Crystal record: La4Ni4Ge2AsP (Imm2)

La4Ni4Ge2AsP was derived from La2Ni2GeAs (P-6m2) by replacing 50% of the As by P in an ordered pattern.

Method
We optimised the atoms and lattice with plane-wave r2SCAN in VASP, keeping the symmetry. For comparison we relaxed it with PBEsol (VASP) and the machine-learned potential SevenNet-0.

Computing times, on virtual CPUs of a shared Intel Xeon server
Method | k-points | One run
r2SCAN (VASP) | 7×7×7 | not given
PBEsol (VASP) | 7×7×7 | not given
SevenNet-0 | n/a | under 1 s on 1 CPU
PBEsol+DMFT (w2dynamics) | 8×8×8 | 14 min on 16 CPUs
One run is the wall time to compute the 12-atom cell from scratch, at fixed geometry with those k-points, plus any analysis of its bands, orbitals and charges, which differs between methods. DMFT's k-points and times are for primitive cells, which can have fewer atoms, and one run covers its bands and all the iterations of its loop.

The properties listed below are for a state with no moment on Ni. The formation energy's elemental references include orthorhombic P. The density of states is a broadened average over interpolated bands, and can be 20% or more from the value at the Fermi level itself.

Structure
data_La4Ni4Ge2AsP
_symmetry_space_group_name_H-M 'Imm2'
_symmetry_Int_Tables_number 44
_cell_length_a 4.104
_cell_length_b 16.801
_cell_length_c 7.141
_cell_angle_alpha 90
_cell_angle_beta 90
_cell_angle_gamma 90
loop_
_atom_site_label
_atom_site_fract_x
_atom_site_fract_y
_atom_site_fract_z
Ni1 0 0 0.6772
Ni2 0.5 0 0.1527
Ni3 0 0.2494 0.3345
Ge1 0 0.2508 0.6675
P1 0 0.5 0.3316
As1 0 0 0.3343
La1 0 0.1219 0.9971
La2 0 0.3764 0.003

Properties
Method | Formation energy (eV/atom) | Volume per atom (Å³) | Bulk modulus (GPa) | Density of states within 0.4 eV of E_F (states/eV per atom)
r2SCAN | −1.008 | 20.52 | n/a | 0.64
PBEsol | −0.942 | 19.87 | n/a | 0.70
SevenNet-0 | −0.935 | 20.72 | 95 | n/a

It has no band gap in r2SCAN. Dynamical mean-field theory (PBEsol+DMFT in w2dynamics; U = 8.5 eV and J = 0.93 eV on Ni d; a static U of 2 eV on As p and 2 eV on P p; no 4f states) describes the paramagnet at 600 K. Such results depend on U and J, and some true Mott insulators stay metals. The paramagnet is a Fermi liquid. It has a mass enhancement of 1.2 and no large unscreened d moment.

Stability
At 0 K, SevenNet-0 finds no imaginary vibration in a supercell of 24 atoms.